Relaxed structures: IrCoAl2

Films of IrCoAl2 with (110) faces were cut to different thicknesses. Each has the bulk's composition, and bare surfaces. The in-plane lattice was held at the bulk's, and all atoms relaxed.

The (110) surface of IrCoAl2 (Fm-3m), 6.2 Å film, relaxed in PBEsol (VASP):
12
Lattice="4.1298 0 0 0 5.8404 0 0 0 17.1298" pbc="T T F"
Al 0 1.477 6.425
Al 0 4.363 6.425
Ir 2.065 0 6.565
Co 2.065 2.92 6.619
Co 0 0 8.565
Al 2.065 1.445 8.565
Ir 0 2.92 8.565
Al 2.065 4.395 8.565
Co 2.065 2.92 10.511
Ir 2.065 0 10.565
Al 0 1.477 10.705
Al 0 4.363 10.705
